Relaxed structures: Ti2TaS5Se

Hydrostatic pressure was applied to Ti2TaS5Se. The atoms and the lattice relaxed at each pressure.

Ti2TaS5Se (P3m1), relaxed in r2SCAN+D3(BJ):
{"group": "P3m1", "cell": {"a": 3.41, "c": 17.449}, "sites": [["S", "1a", 0, 0, 0.2479], ["S", "1a", 0, 0, 0.9218], ["S", "1c", "2/3", "1/3", 0.0827], ["S", "1c", "2/3", "1/3", 0.4089], ["S", "1c", "2/3", "1/3", 0.758], ["Se", "1a", 0, 0, 0.5771], ["Ta", "1b", "1/3", "2/3", 0.6732], ["Ti", "1b", "1/3", "2/3", 0.0026], ["Ti", "1b", "1/3", "2/3", 0.3278]]}

Ti2TaS5Se (P3m1), relaxed in rVV10:
{"group": "P3m1", "cell": {"a": 3.45, "c": 17.54}, "sites": [["S", "1a", 0, 0, 0.2472], ["S", "1a", 0, 0, 0.9213], ["S", "1c", "2/3", "1/3", 0.0833], ["S", "1c", "2/3", "1/3", 0.4093], ["S", "1c", "2/3", "1/3", 0.7591], ["Se", "1a", 0, 0, 0.5757], ["Ta", "1b", "1/3", "2/3", 0.6736], ["Ti", "1b", "1/3", "2/3", 0.0027], ["Ti", "1b", "1/3", "2/3", 0.3276]]}

Ti2TaS5Se (P3m1), relaxed in HSE06+D3(BJ):
{"group": "P3m1", "cell": {"a": 3.354, "c": 16.827}, "sites": [["S", "1a", 0, 0, 0.2451], ["S", "1a", 0, 0, 0.9187], ["S", "1c", "2/3", "1/3", 0.0857], ["S", "1c", "2/3", "1/3", 0.4123], ["S", "1c", "2/3", "1/3", 0.7617], ["Se", "1a", 0, 0, 0.5728], ["Ta", "1b", "1/3", "2/3", 0.6729], ["Ti", "1b", "1/3", "2/3", 0.0024], ["Ti", "1b", "1/3", "2/3", 0.3283]]}

Ti2TaS5Se (P3m1), at 1.5 GPa, relaxed in r2SCAN+D3(BJ):
{"group": "P3m1", "cell": {"a": 3.39, "c": 17.055}, "sites": [["S", "1a", 0, 0, 0.2457], ["S", "1a", 0, 0, 0.92], ["S", "1c", "2/3", "1/3", 0.0848], ["S", "1c", "2/3", "1/3", 0.4107], ["S", "1c", "2/3", "1/3", 0.7602], ["Se", "1a", 0, 0, 0.5748], ["Ta", "1b", "1/3", "2/3", 0.6733], ["Ti", "1b", "1/3", "2/3", 0.0028], ["Ti", "1b", "1/3", "2/3", 0.3277]]}

Ti2TaS5Se (P3m1), at 1.5 GPa, relaxed in rVV10:
{"group": "P3m1", "cell": {"a": 3.429, "c": 17.186}, "sites": [["S", "1a", 0, 0, 0.2451], ["S", "1a", 0, 0, 0.9197], ["S", "1c", "2/3", "1/3", 0.0853], ["S", "1c", "2/3", "1/3", 0.4109], ["S", "1c", "2/3", "1/3", 0.7612], ["Se", "1a", 0, 0, 0.5736], ["Ta", "1b", "1/3", "2/3", 0.6736], ["Ti", "1b", "1/3", "2/3", 0.0029], ["Ti", "1b", "1/3", "2/3", 0.3274]]}

Ti2TaS5Se (P3m1), at 1.5 GPa, relaxed in HSE06+D3(BJ):
{"group": "P3m1", "cell": {"a": 3.335, "c": 16.565}, "sites": [["S", "1a", 0, 0, 0.2436], ["S", "1a", 0, 0, 0.9174], ["S", "1c", "2/3", "1/3", 0.0873], ["S", "1c", "2/3", "1/3", 0.4136], ["S", "1c", "2/3", "1/3", 0.7634], ["Se", "1a", 0, 0, 0.571], ["Ta", "1b", "1/3", "2/3", 0.6729], ["Ti", "1b", "1/3", "2/3", 0.0026], ["Ti", "1b", "1/3", "2/3", 0.3281]]}

Ti2TaS5Se (P3m1), at 3 GPa, relaxed in r2SCAN+D3(BJ):
{"group": "P3m1", "cell": {"a": 3.372, "c": 16.787}, "sites": [["S", "1a", 0, 0, 0.2442], ["S", "1a", 0, 0, 0.9187], ["S", "1c", "2/3", "1/3", 0.0863], ["S", "1c", "2/3", "1/3", 0.412], ["S", "1c", "2/3", "1/3", 0.7618], ["Se", "1a", 0, 0, 0.5731], ["Ta", "1b", "1/3", "2/3", 0.6733], ["Ti", "1b", "1/3", "2/3", 0.0029], ["Ti", "1b", "1/3", "2/3", 0.3276]]}

Ti2TaS5Se (P3m1), at 3 GPa, relaxed in rVV10:
{"group": "P3m1", "cell": {"a": 3.409, "c": 16.934}, "sites": [["S", "1a", 0, 0, 0.2437], ["S", "1a", 0, 0, 0.9185], ["S", "1c", "2/3", "1/3", 0.0868], ["S", "1c", "2/3", "1/3", 0.4122], ["S", "1c", "2/3", "1/3", 0.7628], ["Se", "1a", 0, 0, 0.572], ["Ta", "1b", "1/3", "2/3", 0.6736], ["Ti", "1b", "1/3", "2/3", 0.0031], ["Ti", "1b", "1/3", "2/3", 0.3273]]}

Ti2TaS5Se (P3m1), at 3 GPa, relaxed in HSE06+D3(BJ):
{"group": "P3m1", "cell": {"a": 3.318, "c": 16.36}, "sites": [["S", "1a", 0, 0, 0.2422], ["S", "1a", 0, 0, 0.9163], ["S", "1c", "2/3", "1/3", 0.0886], ["S", "1c", "2/3", "1/3", 0.4147], ["S", "1c", "2/3", "1/3", 0.7648], ["Se", "1a", 0, 0, 0.5697], ["Ta", "1b", "1/3", "2/3", 0.6729], ["Ti", "1b", "1/3", "2/3", 0.0027], ["Ti", "1b", "1/3", "2/3", 0.328]]}

Ti2TaS5Se (P3m1), at 6 GPa, relaxed in r2SCAN+D3(BJ):
{"group": "P3m1", "cell": {"a": 3.339, "c": 16.41}, "sites": [["S", "1a", 0, 0, 0.242], ["S", "1a", 0, 0, 0.9167], ["S", "1c", "2/3", "1/3", 0.0886], ["S", "1c", "2/3", "1/3", 0.4141], ["S", "1c", "2/3", "1/3", 0.7643], ["Se", "1a", 0, 0, 0.5706], ["Ta", "1b", "1/3", "2/3", 0.6733], ["Ti", "1b", "1/3", "2/3", 0.003], ["Ti", "1b", "1/3", "2/3", 0.3275]]}

Ti2TaS5Se (P3m1), at 6 GPa, relaxed in rVV10:
{"group": "P3m1", "cell": {"a": 3.373, "c": 16.572}, "sites": [["S", "1a", 0, 0, 0.2415], ["S", "1a", 0, 0, 0.9166], ["S", "1c", "2/3", "1/3", 0.089], ["S", "1c", "2/3", "1/3", 0.4141], ["S", "1c", "2/3", "1/3", 0.7652], ["Se", "1a", 0, 0, 0.5695], ["Ta", "1b", "1/3", "2/3", 0.6736], ["Ti", "1b", "1/3", "2/3", 0.0032], ["Ti", "1b", "1/3", "2/3", 0.3272]]}

Ti2TaS5Se (P3m1), at 6 GPa, relaxed in HSE06+D3(BJ):
{"group": "P3m1", "cell": {"a": 3.286, "c": 16.059}, "sites": [["S", "1a", 0, 0, 0.2402], ["S", "1a", 0, 0, 0.9146], ["S", "1c", "2/3", "1/3", 0.0905], ["S", "1c", "2/3", "1/3", 0.4163], ["S", "1c", "2/3", "1/3", 0.767], ["Se", "1a", 0, 0, 0.5676], ["Ta", "1b", "1/3", "2/3", 0.673], ["Ti", "1b", "1/3", "2/3", 0.0029], ["Ti", "1b", "1/3", "2/3", 0.3278]]}
